Relaxed structures: Rb2TlBr3

Films of Rb2TlBr3 with (001) faces were cut to different thicknesses. Each has the bulk's composition, and bare surfaces. Indices refer to the conventional cell of the ordered crystal (Immm). On the cubic axes of the simpler crystal in which Rb and Tl aren't told apart, (001) is of the type {110}. The in-plane lattice was held at the bulk's, and all atoms relaxed.

The (001) surface of Rb2TlBr3 (Immm), 7.2 Å film, relaxed in HSE06 (VASP):
6
Lattice="6.8882 0 0 0 4.8804 0 0 0 17.7767" pbc="T T F"
Rb 0 0 6.572
Br 3.444 0 6.552
Br 0 2.44 8.888
Tl 3.444 2.44 8.888
Rb 0 0 11.205
Br 3.444 0 11.225

The (001) surface of Rb2TlBr3 (Immm), 7.2 Å film, relaxed in PBEsol (Quantum ESPRESSO):
6
Lattice="6.7302 0 0 0 4.7693 0 0 0 17.7767" pbc="T T F"
Rb 0 0 6.607
Br 3.365 0 6.61
Br 0 2.385 8.888
Tl 3.365 2.385 8.888
Rb 0 0 11.169
Br 3.365 0 11.166

The (001) surface of Rb2TlBr3 (Immm), 7.2 Å film, relaxed in r2SCAN (VASP):
6
Lattice="6.8345 0 0 0 4.8388 0 0 0 17.7767" pbc="T T F"
Rb 0 0 6.564
Br 3.417 0 6.565
Br 0 2.419 8.888
Tl 3.417 2.419 8.888
Rb 0 0 11.213
Br 3.417 0 11.212

The (001) surface of Rb2TlBr3 (Immm), 14.3 Å film, relaxed in HSE06 (VASP):
12
Lattice="6.8882 0 0 0 4.8804 0 0 0 24.9344" pbc="T T F"
Rb 0 0 6.518
Br 3.444 0 6.464
Tl 3.444 2.44 8.699
Br 0 2.44 8.77
Br 3.444 0 11.19
Rb 0 0 11.291
Rb 3.444 2.44 13.644
Br 0 2.44 13.745
Tl 0 0 16.235
Br 3.444 0 16.164
Rb 3.444 2.44 18.416
Br 0 2.44 18.471

The (001) surface of Rb2TlBr3 (Immm), 14.3 Å film, relaxed in PBEsol (Quantum ESPRESSO):
12
Lattice="6.7302 0 0 0 4.7693 0 0 0 24.9344" pbc="T T F"
Rb 0 0 6.645
Br 3.365 0 6.602
Tl 3.365 2.385 8.796
Br 0 2.385 8.874
Br 3.365 0 11.185
Rb 0 0 11.323
Rb 3.365 2.385 13.611
Br 0 2.385 13.749
Tl 0 0 16.139
Br 3.365 0 16.06
Br 0 2.385 18.333
Rb 3.365 2.385 18.29

The (001) surface of Rb2TlBr3 (Immm), 14.3 Å film, relaxed in r2SCAN (VASP):
12
Lattice="6.8345 0 0 0 4.8388 0 0 0 24.9344" pbc="T T F"
Rb 0 0 6.538
Br 3.417 0 6.507
Tl 3.417 2.419 8.747
Br 0 2.419 8.811
Br 3.417 0 11.189
Rb 0 0 11.294
Rb 3.417 2.419 13.641
Br 0 2.419 13.745
Br 3.417 0 16.124
Tl 0 0 16.187
Br 0 2.419 18.428
Rb 3.417 2.419 18.396

The (001) surface of Rb2TlBr3 (Immm), 21.5 Å film, relaxed in HSE06 (VASP):
18
Lattice="6.8882 0 0 0 4.8804 0 0 0 32.0921" pbc="T T F"
Br 3.444 0 6.406
Rb 0 0 6.454
Tl 3.444 2.44 8.643
Br 0 2.44 8.705
Br 3.444 0 11.127
Rb 0 0 11.207
Rb 3.444 2.44 13.604
Br 0 2.44 13.673
Tl 0 0 16.046
Br 3.444 0 16.046
Br 0 2.44 18.419
Rb 3.444 2.44 18.488
Rb 0 0 20.885
Br 3.444 0 20.965
Br 0 2.44 23.388
Tl 3.444 2.44 23.449
Rb 0 0 25.638
Br 3.444 0 25.686

The (001) surface of Rb2TlBr3 (Immm), 21.5 Å film, relaxed in PBEsol (Quantum ESPRESSO):
18
Lattice="6.7302 0 0 0 4.7693 0 0 0 32.0921" pbc="T T F"
Rb 0 0 6.639
Br 3.365 0 6.606
Tl 3.365 2.385 8.804
Br 0 2.385 8.869
Br 3.365 0 11.192
Rb 0 0 11.307
Rb 3.365 2.385 13.649
Br 0 2.385 13.748
Tl 0 0 16.046
Br 3.365 0 16.046
Br 0 2.385 18.344
Rb 3.365 2.385 18.444
Rb 0 0 20.785
Br 3.365 0 20.9
Br 0 2.385 23.223
Tl 3.365 2.385 23.288
Rb 0 0 25.453
Br 3.365 0 25.486

The (001) surface of Rb2TlBr3 (Immm), 21.5 Å film, relaxed in r2SCAN (VASP):
18
Lattice="6.8345 0 0 0 4.8388 0 0 0 32.0921" pbc="T T F"
Rb 0 0 6.479
Br 3.417 0 6.459
Tl 3.417 2.419 8.704
Br 0 2.419 8.753
Br 3.417 0 11.142
Rb 0 0 11.226
Rb 3.417 2.419 13.617
Br 0 2.419 13.692
Tl 0 0 16.046
Br 3.417 0 16.046
Br 0 2.419 18.4
Rb 3.417 2.419 18.475
Rb 0 0 20.866
Br 3.417 0 20.95
Br 0 2.419 23.339
Tl 3.417 2.419 23.388
Rb 0 0 25.613
Br 3.417 0 25.633
